Relaxed structures: Hg2ZnTe3

One point defect at a time was put into Hg2ZnTe3: Zn-on-Te antisite (2-fold site); O interstitial. The perfect cell has 24 atoms. Its lattice was held, and the atoms relaxed.

A neutral Zn-on-Te antisite (2-fold site) in Hg2ZnTe3 (C2), 24-atom cell, relaxed in r2SCAN:
24
Lattice="7.3969 -4.8688 -0.0183 -7.3969 -4.8688 0.0183 0.809 4.8688 -10.2985" pbc="T T T"
Te 0.684 -2.511 -10.254
Hg -1.968 -3.257 -8.478
Hg 1.763 -0.735 -8.53
Hg -5.756 -0.801 -8.382
Hg -1.865 1.316 -8.254
Te 2.42 -3.745 -6.698
Te 6.15 -1.355 -6.681
Te -1.346 -1.42 -6.587
Te 2.405 1.077 -6.637
Zn 4.166 -0.436 -5.187
Zn 0.404 -2.919 -5.149
Zn -3.357 -0.436 -5.112
Zn 0.404 2.061 -5.149
Te 5.8 -3.792 -3.68
Te 2.155 -1.42 -3.712
Te 2.056 -6.224 -3.636
Te -1.611 -3.745 -3.6
Hg -4.723 -3.553 -2.027
Hg -0.832 -5.669 -1.899
Hg 2.777 -3.257 -1.82
Hg -0.954 -0.735 -1.769
Te 3.698 -5.045 -0.009
Zn -3.698 -4.443 0.009
Te 0.125 -2.511 -0.044

A neutral Zn-on-Te antisite (2-fold site) in Hg2ZnTe3 (C2), 24-atom cell, relaxed in PBE:
24
Lattice="7.5048 -4.9286 -0.0031 -7.5048 -4.9286 0.0031 0.7995 4.9286 -10.3358" pbc="T T T"
Te 0.709 -2.549 -10.289
Hg 1.832 -0.74 -8.576
Hg -1.957 -3.26 -8.535
Hg -5.876 -0.831 -8.41
Hg -1.898 1.321 -8.262
Te 2.44 -3.796 -6.718
Te 6.238 -1.376 -6.685
Te 2.445 1.095 -6.65
Te -1.366 -1.422 -6.596
Zn 0.4 -2.974 -5.168
Zn 4.226 -0.456 -5.196
Zn 0.4 2.054 -5.168
Zn -3.426 -0.456 -5.14
Te 2.067 -6.305 -3.654
Te 5.859 -3.834 -3.689
Te 2.166 -1.422 -3.74
Te -1.641 -3.796 -3.617
Hg -4.807 -3.608 -2.07
Hg -0.83 -5.759 -1.923
Hg 2.757 -3.26 -1.8
Hg -1.033 -0.74 -1.76
Te 3.752 -5.065 -0.002
Zn -3.752 -4.486 0.002
Te 0.091 -2.549 -0.047

A neutral O interstitial in Hg2ZnTe3 (C2), 24-atom cell, relaxed in r2SCAN:
25
Lattice="7.3969 -4.8688 -0.0183 -7.3969 -4.8688 0.0183 0.809 4.8688 -10.2985" pbc="T T T"
Te 0.82 -2.51 -10.28
Te 0.806 2.354 -10.285
Te -2.84 -0.175 -10.218
Hg -1.955 -3.25 -8.457
Hg -1.88 1.708 -8.525
Hg -5.619 -0.762 -8.45
Hg 1.728 -0.713 -8.444
Te -1.066 -1.353 -6.769
Te 2.419 -3.765 -6.633
Te 6.1 -1.331 -6.641
Te 2.468 1.17 -6.645
Zn -3.042 -0.29 -5.388
Zn 0.407 -2.887 -5.092
Zn 4.095 -0.388 -5.134
Zn 0.359 1.956 -5.134
O -3.904 -1.782 -4.6
Te 5.752 -3.751 -3.637
Te -1.641 -3.735 -3.594
Te 2.086 -1.317 -3.633
Te 1.947 -6.335 -3.514
Hg 2.754 -3.157 -1.777
Hg -1.046 -0.77 -1.779
Hg -1.018 -5.576 -1.72
Hg -4.877 -3.32 -1.604
Te 3.678 -4.979 -0.011

A neutral O interstitial in Hg2ZnTe3 (C2), 24-atom cell, relaxed in PBE:
25
Lattice="7.5048 -4.9286 -0.0031 -7.5048 -4.9286 0.0031 0.7995 4.9286 -10.3358" pbc="T T T"
Te 0.802 -2.52 -10.318
Te -2.895 -0.172 -10.255
Te 0.799 2.397 -10.322
Hg -1.881 1.732 -8.567
Hg -1.987 -3.283 -8.496
Hg -5.683 -0.764 -8.499
Hg 1.744 -0.708 -8.469
Te -1.084 -1.363 -6.798
Te 2.459 -3.798 -6.653
Te 2.512 1.188 -6.656
Te 6.198 -1.348 -6.643
Zn -3.105 -0.312 -5.409
Zn 4.151 -0.429 -5.151
Zn 0.407 -2.945 -5.118
Zn 0.359 1.945 -5.145
O -3.998 -1.84 -4.661
Te 2.101 -1.328 -3.655
Te -1.678 -3.775 -3.63
Te 5.814 -3.796 -3.646
Te 1.959 -6.431 -3.522
Hg 2.763 -3.178 -1.768
Hg -1.108 -0.765 -1.765
Hg -1.049 -5.627 -1.731
Hg -4.983 -3.363 -1.588
Te 3.723 -5.028 -0.003
